Computed properties of LaScMo10 (I4/mmm)

This crystal was derived from ScMo5 (P4/mmm) by replacing 50% of the Sc by La in an ordered pattern.

The DFT code relaxed the cell in r2SCAN, with the DFT code's soft PAW datasets, plane waves to 500 eV, Gaussian smearing of 0.1 eV. A copy was also relaxed with the hybrid HSE06, PBEsol and the machine-learned potential PET-OMAD-S.

Computing times, on virtual CPUs of a shared AMD EPYC server
Method | k-points | One run
r2SCAN | 8×8×8 | 1.8 min on 1 CPU
PBEsol | 8×8×8 | 67 s on 1 CPU
r2SCAN+D3(BJ)-ATM | 8×8×8 | 59 s on 1 CPU
HSE06 | 8×8×8 | 40 s on 16 CPUs
HSE03 | 8×8×8 | 40 s on 16 CPUs
PET-OMAD-S | n/a | under 1 s on 1 CPU
One run is the wall time to compute the 12-atom cell from scratch, at fixed geometry with those k-points, plus any analysis of its bands, orbitals and charges, which differs between methods.

HSE06 tends to make a metal's bands too wide and its moments too large, so a GGA is often nearer to measurement. The density of states is a broadened average over interpolated bands, and can be 20% or more from the value at the Fermi level itself.

Property | r2SCAN | HSE06 | PBEsol | PET-OMAD-S
Formation energy (eV/atom) | 0.186 | 0.229 | 0.156 | 0.162
Volume per atom (Å³) | 17.01 | 16.79 | 16.56 | 16.61
Bulk modulus (GPa) | n/a | n/a | 178 | 168
Density of states within 0.4 eV of E_F (states/eV per atom) | 0.71 | 0.58 | 0.74 | n/a
Shear modulus (GPa) | n/a | n/a | 81 | 69
Debye temperature from elasticity (K) | n/a | n/a | 381 | 351

It has no band gap in r2SCAN, and the states at the Fermi level are mainly Mo d. It has none in HSE06 or HSE03 either.

At 0 K, r2SCAN finds no imaginary vibration at the zone centre. In r2SCAN it is unstable against its elements.

Tetragonal, I4/mmm (No. 139), with a = 4.497 Å, c = 20.187 Å
La 2a (0, 0, 0)
Sc 2b (0, 0, 1/2)
Mo 4d (0, 1/2, 1/4), 4e (0, 0, 0.1722), 4e (0, 0, 0.3287), 8g (0, 1/2, 0.0977)